Orthorhombic La2TbAg from first principles

This crystal was derived from La2YAg (I4/mmm) by replacing Y by Dy, then replacing Dy by Tb, then relaxing it anew from a structure of space group Imm2.

How was it computed?
We optimised the atoms and lattice with plane-wave PBEsol, keeping the symmetry. We then ran the hybrid HSE06 on the result. For comparison we relaxed it with the machine-learned potential MACE-MPA-0.

Computing times, on virtual CPUs of a shared Intel Xeon server
Method | k-points | One run
PBEsol | 10×10×10 | 1.8 min on 16 CPUs
HSE06 | 8×8×8 | 35 min on 16 CPUs
HSE03 | 8×8×8 | 32 min on 16 CPUs
MACE-MPA-0 | n/a | under 1 s on 1 CPU
One run is the wall time to compute the 4-atom cell from scratch, at fixed geometry with those k-points, plus any analysis of its bands, orbitals and charges, which differs between methods.

PBEsol: Without U the 4f levels lie too near the Fermi level. HSE06: An open 4f shell can settle in one of several states, which need not be the lowest. HSE06 tends to make a metal's bands too wide and its moments too large, so a GGA is often nearer to measurement. The density of states is a broadened average over interpolated bands, and can be 20% or more from the value at the Fermi level itself. Bulk La2TbAg (Imm2) was computed with parallel spins. At its relaxed geometry under PBEsol, the lower of two antiparallel starts ends about 50 meV per magnetic atom lower, so the moment, gap and stability given are not the ground state's.

Where are the atoms?
The crystal is orthorhombic (Imm2). Its primitive cell in POSCAR format:
La2TbAg
1.0
-3.6784 0 0
0 5.5722 0
1.8392 -2.7861 -5.5905
Tb Ag La
1 1 2
Direct
0.5578 0.5578 0.1157
0.2726 0.7726 0.5452
0.0063 0.0063 0.0127
0.7804 0.2804 0.5609

What does the calculation predict?
Formation energy (eV/atom): PBEsol gives −0.087, MACE-MPA-0 gives −0.120
Spin moment per atom (μB): PBEsol gives 1.54, HSE06 gives 1.62
Volume per atom (Å³): PBEsol gives 28.65, MACE-MPA-0 gives 30.61
Density of states at E_F (states/eV per atom): PBEsol gives 2.76, HSE06 gives 0.90

It has no band gap in PBEsol, and the states at the Fermi level are mainly Tb f and La d. It has none in HSE06 or HSE03 either.

What is known of its stability?
At 0 K, MACE-MPA-0 finds almost no stiffness against one strain. In PBEsol another structure, of space group I4/mmm, lies 21 meV/atom lower.